Zr4MnPdP2 (Pm)

This crystal was modelled from Zr4CoPdP2 (Pm) by replacing Co by Mn.

How was it computed?
Structure relaxed by PBEsol in the program Quantum ESPRESSO. Also run on that structure: r2SCAN (VASP). Relaxed separately: the machine-learned potential PET-OMat-S.

Computing times, on virtual CPUs of a shared Intel Xeon server
Method | k-points | One run
PBEsol (Quantum ESPRESSO) | 8×11×6 | 7.5 min on 16 CPUs
r2SCAN (VASP) | 8×11×6 | not given
PET-OMat-S | n/a | 2.2 s on 1 CPU
PBEsol+DMFT (w2dynamics) | 10×8×6 | not given
One run is the wall time to compute the 8-atom cell from scratch, at fixed geometry with those k-points, plus any analysis of its bands, orbitals and charges, which differs between methods. DMFT's k-points and times are for primitive cells, which can have fewer atoms, and one run covers its bands and all the iterations of its loop.

The formation energy's elemental references include antiferromagnetic fcc Mn and orthorhombic P. The density of states is a broadened average over interpolated bands, and can be 20% or more from the value at the Fermi level itself. The spins were started parallel, and another order may lie lower.

Where are the atoms?
Monoclinic, Pm (No. 6), with a = 5.312 Å, b = 3.683 Å, c = 7.488 Å, β = 110.4°
P 1a (0.599, 0, 0.142), 1b (0.861, 1/2, 0.724)
Mn 1a (0.083, 0, 0.649)
Zr 1a (0.999, 0, 0.001), 1a (0.505, 0, 0.519), 1b (0.940, 1/2, 0.373), 1b (0.438, 1/2, 0.857)
Pd 1b (0.359, 1/2, 0.226)

What does the calculation predict?
Formation energy (eV/atom): PBEsol gives −0.928, PET-OMat-S gives −0.871
Spin moment per atom (μB): PBEsol gives 0.21, r2SCAN gives 0.25
Volume per atom (Å³): PBEsol gives 17.16, PET-OMat-S gives 17.65
Bulk modulus (GPa): PET-OMat-S gives 135
Density of states at E_F (states/eV per atom): PBEsol gives 0.78, r2SCAN gives 0.56

It has no band gap in PBEsol, and the states at the Fermi level are mainly Zr d and Mn d. r2SCAN-L in the program VASP has no result, as it failed a test of convergence. Dynamical mean-field theory (PBEsol+DMFT in w2dynamics; U = 6 eV and J = 0.76 eV on Mn d; U = 5.1 eV and J = 0.7 eV on Pd d; a static U of 2 eV on P p) describes the paramagnet at 600 K. Such results depend on U and J, and some true Mott insulators stay metals. The paramagnet is a metal whose quasiparticles are damped, so its mass enhancement is rough. It has a mass enhancement of 1.6 and unscreened d moments of up to 1.3 μB.

What is known of its stability?
At 0 K, PET-OMat-S finds no imaginary vibration in a supercell of 32 atoms.